RbPbI3 (Cmcm)

RbPbI3 was built from TlPbI3 (Cmcm) by replacing Tl by Rb.

The geometry is from PBEsol (our DFT code, 420 eV cutoff) under symmetry constraints. Single-point runs followed with the hybrid HSE06 (VASP). Values from the machine-learned potential PET-MAD-S 1.6 follow a separate relaxation.

Computing times, on virtual CPUs of a shared Intel Xeon (Granite Rapids) server
Method | k-points | One run
PBEsol (our DFT code) | 6×6×2 | 2.2 min on 1 CPU
HSE06 (VASP) | 3×3×1 | not given
PET-MAD-S 1.6 | n/a | under 1 s on 1 CPU
One run is the wall time to compute the 10-atom cell from scratch, at fixed geometry with those k-points, plus any analysis of its bands, orbitals and charges, which differs between methods.

Spin-orbit coupling is left out of the properties listed below, though the crystal holds I and Pb. The formation energy's elemental references include the I2 molecule.

data_RbPbI3
_symmetry_space_group_name_H-M 'Cmcm'
_symmetry_Int_Tables_number 63
_cell_length_a 4.65
_cell_length_b 15.244
_cell_length_c 11.987
_cell_angle_alpha 90
_cell_angle_beta 90
_cell_angle_gamma 90
loop_
_atom_site_label
_atom_site_fract_x
_atom_site_fract_y
_atom_site_fract_z
I1 0 0.0686 0.75
I2 0 0.6415 0.048
Rb1 0 0.2497 0.25
Pb1 0 0 0

Rb has 8 I at 3.62 to 3.94 Å; Pb has 6 I at 3.17 to 3.22 Å.

At 0 K, PBEsol finds a vibration that is very soft or unstable.

Property | Method and value
Band gap (eV) | PBEsol gives 2.27, HSE06 gives 3.07
Formation energy (eV/atom) | PBEsol gives −1.168, PET-MAD-S 1.6 gives −1.324
Volume per atom (Å³) | PBEsol gives 42.48, PET-MAD-S 1.6 gives 44.39
Bulk modulus (GPa) | PBEsol gives 16, PET-MAD-S 1.6 gives 16
Harmonic-mean electron mass (m_e) | PBEsol gives 0.404
Mean electronic permittivity | PBEsol gives 5.19

In PBEsol the gap is direct; the valence edge is mainly I p; the conduction edge is mainly Pb p.

A sample of this composition has been made, with a cell that fits Pnma (Abia et al., 2022).